Relaxed structures: TaAs

In TaAs, one Ta atom in 18 was replaced by Cu or Pt. All runs used one cell of 36 atoms, in which the atoms and the lattice relaxed.

TaAs (I41md), relaxed in r2SCAN+SOC (our DFT code):
{"group": "I4_1md", "cell": {"a": 3.437, "c": 11.747}, "sites": [["As", "4a", 0, 0, 0.5827], ["Ta", "4a", 0, 0, 0]]}

Cu substituting for Ta in TaAs (I41md), 1 in 18, relaxed in r2SCAN (our DFT code):
{"group": "Imm2", "cell": {"a": 10.32, "b": 10.354, "c": 11.695}, "sites": [["As", "2a", 0, 0, 0.5814], ["As", "2b", 0, 0.5, 0.8322], ["As", "4c", 0.1649, 0, 0.3292], ["As", "4c", 0.1687, 0.5, 0.0819], ["As", "4d", 0, 0.1661, 0.8391], ["As", "4d", 0, 0.3325, 0.5824], ["As", "8e", 0.168, 0.3355, 0.3319], ["As", "8e", 0.169, 0.1673, 0.0819], ["Cu", "2a", 0, 0, 0.0191], ["Ta", "2b", 0, 0.5, 0.2481], ["Ta", "4c", 0.165, 0.5, 0.5002], ["Ta", "4c", 0.1652, 0, 0.7492], ["Ta", "4d", 0, 0.1713, 0.2471], ["Ta", "4d", 0, 0.3358, 0.0002], ["Ta", "8e", 0.1648, 0.3313, 0.7503], ["Ta", "8e", 0.1664, 0.1667, 0.4982]]}

Cu substituting for Ta in TaAs (I41md), 1 in 18, relaxed in PBEsol (our DFT code):
{"group": "Imm2", "cell": {"a": 10.28, "b": 10.314, "c": 11.556}, "sites": [["As", "2a", 0, 0, 0.5809], ["As", "2b", 0, 0.5, 0.8314], ["As", "4c", 0.1653, 0, 0.3291], ["As", "4c", 0.1688, 0.5, 0.0817], ["As", "4d", 0, 0.165, 0.8398], ["As", "4d", 0, 0.3323, 0.5822], ["As", "8e", 0.1676, 0.3354, 0.3313], ["As", "8e", 0.1684, 0.1669, 0.0811], ["Cu", "2a", 0, 0, 0.0211], ["Ta", "2b", 0, 0.5, 0.2482], ["Ta", "4c", 0.1647, 0.5, 0.5002], ["Ta", "4c", 0.1653, 0, 0.7495], ["Ta", "4d", 0, 0.1702, 0.2474], ["Ta", "4d", 0, 0.3362, 0.0004], ["Ta", "8e", 0.165, 0.3311, 0.7507], ["Ta", "8e", 0.1664, 0.1669, 0.4985]]}

Cu substituting for Ta in TaAs (I41md), 1 in 18, relaxed in optPBE-vdW (VASP):
{"group": "Imm2", "cell": {"a": 10.447, "b": 10.478, "c": 11.78}, "sites": [["As", "2a", 0, 0, 0.581], ["As", "2b", 0, 0.5, 0.8318], ["As", "4c", 0.1653, 0, 0.3287], ["As", "4c", 0.1688, 0.5, 0.0813], ["As", "4d", 0, 0.1652, 0.8396], ["As", "4d", 0, 0.332, 0.5822], ["As", "8e", 0.1677, 0.3356, 0.3314], ["As", "8e", 0.1695, 0.1676, 0.0815], ["Cu", "2a", 0, 0, 0.0284], ["Ta", "2b", 0, 0.5, 0.2476], ["Ta", "4c", 0.1642, 0.5, 0.5], ["Ta", "4c", 0.1653, 0, 0.749], ["Ta", "4d", 0, 0.1707, 0.2469], ["Ta", "4d", 0, 0.3357, 0], ["Ta", "8e", 0.1646, 0.3309, 0.7505], ["Ta", "8e", 0.1661, 0.1666, 0.4978]]}

Cu substituting for Ta in TaAs (I41md), 1 in 18, relaxed in r2SCAN+SOC (our DFT code):
{"group": "Imm2", "cell": {"a": 10.329, "b": 10.35, "c": 11.685}, "sites": [["As", "2a", 0, 0, 0.5813], ["As", "2b", 0, 0.5, 0.832], ["As", "4c", 0.165, 0, 0.3293], ["As", "4c", 0.1684, 0.5, 0.0819], ["As", "4d", 0, 0.1659, 0.8387], ["As", "4d", 0, 0.3324, 0.5824], ["As", "8e", 0.168, 0.3356, 0.332], ["As", "8e", 0.1688, 0.1672, 0.082], ["Cu", "2a", 0, 0, 0.0186], ["Ta", "2b", 0, 0.5, 0.2482], ["Ta", "4c", 0.1651, 0.5, 0.5005], ["Ta", "4c", 0.1654, 0, 0.7488], ["Ta", "4d", 0, 0.1713, 0.2472], ["Ta", "4d", 0, 0.3357, 0.0001], ["Ta", "8e", 0.165, 0.3313, 0.7503], ["Ta", "8e", 0.1665, 0.1667, 0.4983]]}

Pt substituting for Ta in TaAs (I41md), 1 in 18, relaxed in r2SCAN (our DFT code):
{"group": "Imm2", "cell": {"a": 10.331, "b": 10.335, "c": 11.734}, "sites": [["As", "2a", 0, 0, 0.5802], ["As", "2b", 0, 0.5, 0.8335], ["As", "4c", 0.166, 0, 0.3301], ["As", "4c", 0.1674, 0.5, 0.0802], ["As", "4d", 0, 0.1646, 0.8341], ["As", "4d", 0, 0.3345, 0.5824], ["As", "8e", 0.1678, 0.3359, 0.3316], ["As", "8e", 0.1714, 0.1718, 0.0846], ["Pt", "2a", 0, 0, 0.0249], ["Ta", "2b", 0, 0.5, 0.2474], ["Ta", "4c", 0.1667, 0, 0.7468], ["Ta", "4c", 0.1675, 0.5, 0.5007], ["Ta", "4d", 0, 0.1695, 0.247], ["Ta", "4d", 0, 0.333, 0], ["Ta", "8e", 0.1651, 0.1669, 0.4976], ["Ta", "8e", 0.1652, 0.3321, 0.7513]]}

Pt substituting for Ta in TaAs (I41md), 1 in 18, relaxed in PBEsol (our DFT code):
{"group": "Imm2", "cell": {"a": 10.289, "b": 10.296, "c": 11.596}, "sites": [["As", "2a", 0, 0, 0.5803], ["As", "2b", 0, 0.5, 0.8328], ["As", "4c", 0.166, 0, 0.33], ["As", "4c", 0.1679, 0.5, 0.0803], ["As", "4d", 0, 0.1642, 0.8346], ["As", "4d", 0, 0.3345, 0.5825], ["As", "8e", 0.1673, 0.3356, 0.3313], ["As", "8e", 0.1708, 0.1717, 0.0841], ["Pt", "2a", 0, 0, 0.0193], ["Ta", "2b", 0, 0.5, 0.2477], ["Ta", "4c", 0.1666, 0, 0.7477], ["Ta", "4c", 0.1673, 0.5, 0.5009], ["Ta", "4d", 0, 0.1687, 0.2471], ["Ta", "4d", 0, 0.3339, 0.0003], ["Ta", "8e", 0.1649, 0.1669, 0.4981], ["Ta", "8e", 0.1654, 0.3319, 0.7519]]}

Pt substituting for Ta in TaAs (I41md), 1 in 18, relaxed in optPBE-vdW (VASP):
{"group": "Imm2", "cell": {"a": 10.453, "b": 10.46, "c": 11.82}, "sites": [["As", "2a", 0, 0, 0.5803], ["As", "2b", 0, 0.5, 0.8331], ["As", "4c", 0.166, 0, 0.3295], ["As", "4c", 0.1678, 0.5, 0.08], ["As", "4d", 0, 0.1643, 0.8347], ["As", "4d", 0, 0.3342, 0.5823], ["As", "8e", 0.1677, 0.3358, 0.3314], ["As", "8e", 0.1717, 0.1724, 0.0844], ["Pt", "2a", 0, 0, 0.0276], ["Ta", "2b", 0, 0.5, 0.2472], ["Ta", "4c", 0.1667, 0, 0.7471], ["Ta", "4c", 0.1671, 0.5, 0.5008], ["Ta", "4d", 0, 0.1694, 0.2467], ["Ta", "4d", 0, 0.3335, 0], ["Ta", "8e", 0.1647, 0.1666, 0.4973], ["Ta", "8e", 0.165, 0.3318, 0.7515]]}

Pt substituting for Ta in TaAs (I41md), 1 in 18, relaxed in r2SCAN+SOC (our DFT code):
{"group": "Imm2", "cell": {"a": 10.315, "b": 10.34, "c": 11.756}, "sites": [["As", "2a", 0, 0, 0.5801], ["As", "2b", 0, 0.5, 0.8322], ["As", "4c", 0.1663, 0, 0.3302], ["As", "4c", 0.1679, 0.5, 0.0799], ["As", "4d", 0, 0.1647, 0.8349], ["As", "4d", 0, 0.3339, 0.5821], ["As", "8e", 0.1681, 0.3361, 0.3314], ["As", "8e", 0.1704, 0.1719, 0.0844], ["Pt", "2a", 0, 0, 0.0354], ["Ta", "2b", 0, 0.5, 0.2471], ["Ta", "4c", 0.1663, 0.5, 0.5006], ["Ta", "4c", 0.1671, 0, 0.7464], ["Ta", "4d", 0, 0.1696, 0.2477], ["Ta", "4d", 0, 0.3343, 0.999], ["Ta", "8e", 0.1652, 0.3324, 0.7506], ["Ta", "8e", 0.1653, 0.1672, 0.4966]]}
